Relaxed structures: Bi2Sb2STe5

In Bi2Sb2STe5, a fraction x of the Te atoms was replaced by Se. Every composition used one cell of 10 atoms with 5 of these sites, and the atoms and the lattice relaxed.

Bi2Sb2STe5 (C2/m), relaxed in PBE+D3(BJ) (Quantum ESPRESSO):
{"group": "C2/m", "cell": {"a": 19.967, "b": 4.264, "c": 7.366, "beta": 96.71}, "sites": [["Bi", "4i", 0.0957, 0.5, 0.2129], ["S", "2d", 0, 0.5, 0.5], ["Sb", "4i", 0.0898, 0, 0.6836], ["Te", "2a", 0, 0, 0], ["Te", "4i", 0.1759, 0.5, 0.8807], ["Te", "4i", 0.1867, 0, 0.4032]]}

Bi2Sb2STe4Se (Cm), relaxed in PBE+D3(BJ) (Quantum ESPRESSO):
{"group": "Cm", "cell": {"a": 19.618, "b": 4.229, "c": 7.315, "beta": 97.4}, "sites": [["Bi", "2a", 0.0991, 0.5, 0.2202], ["Bi", "2a", 0.4005, 0, 0.7847], ["S", "2a", 0.002, 0.5, 0.4993], ["Sb", "2a", 0.0939, 0, 0.6828], ["Sb", "2a", 0.4108, 0.5, 0.3149], ["Se", "2a", 0.1797, 0, 0.4082], ["Te", "2a", 0.0024, 0, 0.0003], ["Te", "2a", 0.1816, 0.5, 0.8855], ["Te", "2a", 0.3089, 0.5, 0.5857], ["Te", "2a", 0.3211, 0, 0.1184]]}

Bi2Sb2STe2Se3 (Cm), relaxed in PBE+D3(BJ) (Quantum ESPRESSO):
{"group": "Cm", "cell": {"a": 19.417, "b": 4.141, "c": 7.159, "beta": 97.89}, "sites": [["Bi", "2a", 0.0928, 0.5, 0.212], ["Bi", "2a", 0.4041, 0, 0.7946], ["S", "2a", 0.4986, 0, 0.5004], ["Sb", "2a", 0.0931, 0, 0.6934], ["Sb", "2a", 0.4097, 0.5, 0.3009], ["Se", "2a", 0.0016, 0, 0.9987], ["Se", "2a", 0.1755, 0, 0.4075], ["Se", "2a", 0.329, 0, 0.1145], ["Te", "2a", 0.1848, 0.5, 0.8956], ["Te", "2a", 0.3109, 0.5, 0.5825]]}
